Relaxed structures: Zr2Ir2CoNiAl2

In Zr2Ir2CoNiAl2, one Ni atom in 4 was replaced by Cu or Ag. All runs used one cell of 32 atoms, in which the atoms and the lattice relaxed.

Cu substituting for Ni in Zr2Ir2CoNiAl2 (P-4m2), 1 in 4, spin-polarized, relaxed in r2SCAN:
{"group": "I-4m2", "cell": {"a": 8.819, "c": 12.494}, "sites": [["Al", "8i", 0, 0.2494, 0.1232], ["Al", "8i", 0, 0.2507, 0.6238], ["Co", "8g", 0.2499, 0.2499, 0], ["Cu", "2c", 0, 0.5, 0.25], ["Ir", "2a", 0, 0, 0], ["Ir", "2b", 0, 0, 0.5], ["Ir", "4f", 0, 0.5, 0.5004], ["Ir", "8h", 0.2496, 0.2504, 0.75], ["Ni", "2d", 0, 0.5, 0.75], ["Ni", "4e", 0, 0, 0.2496], ["Zr", "8i", 0, 0.2489, 0.3751], ["Zr", "8i", 0, 0.2498, 0.8747]]}

Cu substituting for Ni in Zr2Ir2CoNiAl2 (P-4m2), 1 in 4, spin-polarized, relaxed in PBEsol:
{"group": "I-4m2", "cell": {"a": 8.759, "c": 12.414}, "sites": [["Al", "8i", 0, 0.2488, 0.1241], ["Al", "8i", 0, 0.2505, 0.6249], ["Co", "8g", 0.2499, 0.2499, 0.5], ["Cu", "2c", 0, 0.5, 0.25], ["Ir", "2a", 0, 0, 0], ["Ir", "2b", 0, 0, 0.5], ["Ir", "4f", 0, 0.5, 0.0001], ["Ir", "8h", 0.2497, 0.2503, 0.75], ["Ni", "2d", 0, 0.5, 0.75], ["Ni", "4e", 0, 0, 0.249], ["Zr", "8i", 0, 0.2485, 0.3754], ["Zr", "8i", 0, 0.2501, 0.875]]}

Ag substituting for Ni in Zr2Ir2CoNiAl2 (P-4m2), 1 in 4, spin-polarized, relaxed in r2SCAN:
{"group": "I-4m2", "cell": {"a": 8.845, "c": 12.556}, "sites": [["Ag", "2c", 0, 0.5, 0.25], ["Al", "8i", 0, 0.2454, 0.121], ["Al", "8i", 0, 0.2523, 0.6245], ["Co", "8g", 0.2498, 0.2498, 0.5], ["Ir", "2a", 0, 0, 0], ["Ir", "2b", 0, 0, 0.5], ["Ir", "4f", 0, 0.5, 0.0003], ["Ir", "8h", 0.2485, 0.2515, 0.75], ["Ni", "2d", 0, 0.5, 0.75], ["Ni", "4e", 0, 0, 0.2455], ["Zr", "8i", 0, 0.2439, 0.3765], ["Zr", "8i", 0, 0.251, 0.8747]]}

Ag substituting for Ni in Zr2Ir2CoNiAl2 (P-4m2), 1 in 4, spin-polarized, relaxed in PBEsol:
{"group": "I-4m2", "cell": {"a": 8.785, "c": 12.472}, "sites": [["Ag", "2c", 0, 0.5, 0.25], ["Al", "8i", 0, 0.2451, 0.1221], ["Al", "8i", 0, 0.2521, 0.6256], ["Co", "8g", 0.2494, 0.2494, 0.5], ["Ir", "2a", 0, 0, 0], ["Ir", "2b", 0, 0, 0.5], ["Ir", "4f", 0, 0.5, 0.0011], ["Ir", "8h", 0.2486, 0.2514, 0.75], ["Ni", "2d", 0, 0.5, 0.75], ["Ni", "4e", 0, 0, 0.2446], ["Zr", "8i", 0, 0.2435, 0.3766], ["Zr", "8i", 0, 0.2513, 0.8752]]}
